Relaxed structures: SrAu2ZnGa

In SrAu2ZnGa, every Sr atom was replaced by Ba or La. Each began in the structure of SrAu2ZnGa, and the atoms and the lattice relaxed within its symmetry.

SrAu2ZnGa (I-4m2), relaxed in optB86b-vdW (VASP):
{"group": "I-4m2", "cell": {"a": 4.33, "c": 11.51}, "sites": [["Au", "4e", 0, 0, 0.3789], ["Ga", "2d", 0, 0.5, 0.75], ["Sr", "2a", 0, 0, 0], ["Zn", "2c", 0, 0.5, 0.25]]}

SrAu2ZnGa (I-4m2), relaxed in TM (VASP):
{"group": "I-4m2", "cell": {"a": 4.323, "c": 11.287}, "sites": [["Au", "4e", 0, 0, 0.3777], ["Ga", "2d", 0, 0.5, 0.75], ["Sr", "2a", 0, 0, 0], ["Zn", "2c", 0, 0.5, 0.25]]}

SrAu2ZnGa (I-4m2), relaxed in vdW-DF-cx (SIESTA):
{"group": "I-4m2", "cell": {"a": 4.25, "c": 11.692}, "sites": [["Au", "4e", 0, 0, 0.382], ["Ga", "2d", 0, 0.5, 0.75], ["Sr", "2a", 0, 0, 0], ["Zn", "2c", 0, 0.5, 0.25]]}

BaAu2ZnGa (I-4m2), relaxed in PBEsol (our DFT code):
{"group": "I-4m2", "cell": {"a": 4.495, "c": 11.016}, "sites": [["Au", "4e", 0, 0, 0.3709], ["Ba", "2a", 0, 0, 0], ["Ga", "2d", 0, 0.5, 0.75], ["Zn", "2c", 0, 0.5, 0.25]]}

BaAu2ZnGa (I-4m2), relaxed in optB86b-vdW (VASP):
{"group": "I-4m2", "cell": {"a": 4.499, "c": 11.31}, "sites": [["Au", "4e", 0, 0, 0.3726], ["Ba", "2a", 0, 0, 0], ["Ga", "2d", 0, 0.5, 0.75], ["Zn", "2c", 0, 0.5, 0.25]]}

BaAu2ZnGa (I-4m2), relaxed in TM (VASP):
{"group": "I-4m2", "cell": {"a": 4.519, "c": 10.9}, "sites": [["Au", "4e", 0, 0, 0.37], ["Ba", "2a", 0, 0, 0], ["Ga", "2d", 0, 0.5, 0.75], ["Zn", "2c", 0, 0.5, 0.25]]}

BaAu2ZnGa (I-4m2), relaxed in vdW-DF-cx (SIESTA):
{"group": "I-4m2", "cell": {"a": 4.429, "c": 11.395}, "sites": [["Au", "4e", 0, 0, 0.3756], ["Ba", "2a", 0, 0, 0], ["Ga", "2d", 0, 0.5, 0.75], ["Zn", "2c", 0, 0.5, 0.25]]}

LaAu2ZnGa (I-4m2), relaxed in optB86b-vdW (VASP):
{"group": "I-4m2", "cell": {"a": 4.299, "c": 11.347}, "sites": [["Au", "4e", 0, 0, 0.3799], ["Ga", "2d", 0, 0.5, 0.75], ["La", "2a", 0, 0, 0], ["Zn", "2c", 0, 0.5, 0.25]]}

LaAu2ZnGa (I-4m2), relaxed in TM (VASP):
{"group": "I-4m2", "cell": {"a": 4.327, "c": 10.986}, "sites": [["Au", "4e", 0, 0, 0.3774], ["Ga", "2d", 0, 0.5, 0.75], ["La", "2a", 0, 0, 0], ["Zn", "2c", 0, 0.5, 0.25]]}

LaAu2ZnGa (I-4m2), relaxed in vdW-DF-cx (SIESTA) (doubtful: it relaxed to a cell whose proportions differ from the given one's by over 8%):
{"group": "I-4m2", "cell": {"a": 4.157, "c": 11.945}, "sites": [["Au", "4e", 0, 0, 0.3857], ["Ga", "2d", 0, 0.5, 0.75], ["La", "2a", 0, 0, 0], ["Zn", "2c", 0, 0.5, 0.25]]}

LaAu2ZnGa (I-4m2), held on the lattice of SrAu2ZnGa, relaxed in r2SCAN (our DFT code):
{"group": "I-4m2", "cell": {"a": 4.369, "c": 11.286}, "sites": [["Au", "4e", 0, 0, 0.3771], ["Ga", "2d", 0, 0.5, 0.75], ["La", "2a", 0, 0, 0], ["Zn", "2c", 0, 0.5, 0.25]]}

LaAu2ZnGa (I-4m2), held on the lattice of SrAu2ZnGa, relaxed in PBEsol (our DFT code):
{"group": "I-4m2", "cell": {"a": 4.321, "c": 11.277}, "sites": [["Au", "4e", 0, 0, 0.3788], ["Ga", "2d", 0, 0.5, 0.75], ["La", "2a", 0, 0, 0], ["Zn", "2c", 0, 0.5, 0.25]]}

LaAu2ZnGa (I-4m2), held on the lattice of SrAu2ZnGa, relaxed in optB86b-vdW (VASP):
{"group": "I-4m2", "cell": {"a": 4.329, "c": 11.514}, "sites": [["Au", "4e", 0, 0, 0.3802], ["Ga", "2d", 0, 0.5, 0.75], ["La", "2a", 0, 0, 0], ["Zn", "2c", 0, 0.5, 0.25]]}

LaAu2ZnGa (I-4m2), held on the lattice of SrAu2ZnGa, relaxed in TM (VASP):
{"group": "I-4m2", "cell": {"a": 4.323, "c": 11.286}, "sites": [["Au", "4e", 0, 0, 0.3788], ["Ga", "2d", 0, 0.5, 0.75], ["La", "2a", 0, 0, 0], ["Zn", "2c", 0, 0.5, 0.25]]}

LaAu2ZnGa (I-4m2), held on the lattice of SrAu2ZnGa, relaxed in vdW-DF-cx (SIESTA):
{"group": "I-4m2", "cell": {"a": 4.25, "c": 11.692}, "sites": [["Au", "4e", 0, 0, 0.3831], ["Ga", "2d", 0, 0.5, 0.75], ["La", "2a", 0, 0, 0], ["Zn", "2c", 0, 0.5, 0.25]]}
